Relaxed structures: NaScAg2Cl6

In NaScAg2Cl6 at 6 GPa, every Sc atom was replaced by Al or Lu. Each began in the structure of NaScAg2Cl6, and the atoms and the lattice relaxed at 6 GPa within its symmetry.

NaScAg2Cl6 (R3), at 6 GPa, relaxed in PBEsol (VASP):
{"group": "R3", "cell": {"a": 6.503, "c": 16.73}, "sites": [["Ag", "3a", 0, 0, 0.2012], ["Ag", "3a", 0, 0, 0.7131], ["Cl", "9b", 0.0107, 0.7025, 0.5916], ["Cl", "9b", 0.0373, 0.3438, 0.0916], ["Na", "3a", 0, 0, 0.9999], ["Sc", "3a", 0, 0, 0.506]]}

NaAlAg2Cl6 (R3), at 6 GPa, relaxed in PBEsol (VASP):
{"group": "R3", "cell": {"a": 6.45, "c": 15.93}, "sites": [["Ag", "3a", 0, 0, 0.2584], ["Ag", "3a", 0, 0, 0.7891], ["Al", "3a", 0, 0, 0.497], ["Cl", "9b", 0.0281, 0.3927, 0.2461], ["Cl", "9b", 0.0557, 0.6853, 0.0812], ["Na", "3a", 0, 0, 0.0038]]}

NaAlAg2Cl6 (R3), at 6 GPa, relaxed in HSE06 (VASP):
{"group": "R3", "cell": {"a": 6.524, "c": 16.149}, "sites": [["Ag", "3a", 0, 0, 0.2224], ["Ag", "3a", 0, 0, 0.747], ["Al", "3a", 0, 0, 0.5003], ["Cl", "9b", 0.0287, 0.7301, 0.5818], ["Cl", "9b", 0.0647, 0.3634, 0.0859], ["Na", "3a", 0, 0, 0.997]]}

NaLuAg2Cl6 (R3), at 6 GPa, relaxed in PBEsol (VASP):
{"group": "R3", "cell": {"a": 6.416, "c": 17.806}, "sites": [["Ag", "3a", 0, 0, 0.3048], ["Ag", "3a", 0, 0, 0.8095], ["Cl", "9b", 0.0051, 0.3519, 0.2384], ["Cl", "9b", 0.0183, 0.6744, 0.0724], ["Lu", "3a", 0, 0, 0.4902], ["Na", "3a", 0, 0, 0.9931]]}

NaLuAg2Cl6 (R3), at 6 GPa, relaxed in r2SCAN (VASP):
{"group": "R3", "cell": {"a": 6.624, "c": 17.18}, "sites": [["Ag", "3a", 0, 0, 0.2019], ["Ag", "3a", 0, 0, 0.7107], ["Cl", "9b", 0.001, 0.3642, 0.7576], ["Cl", "9b", 0.0142, 0.6976, 0.593], ["Lu", "3a", 0, 0, 0.5052], ["Na", "3a", 0, 0, 0.0002]]}

NaLuAg2Cl6 (R3), at 6 GPa, relaxed in HSE06 (VASP):
{"group": "R3", "cell": {"a": 6.676, "c": 17.208}, "sites": [["Ag", "3a", 0, 0, 0.2862], ["Ag", "3a", 0, 0, 0.7958], ["Cl", "9b", 0.0324, 0.3361, 0.5758], ["Cl", "9b", 0.0335, 0.6783, 0.0739], ["Lu", "3a", 0, 0, 0.4964], ["Na", "3a", 0, 0, 0.0024]]}
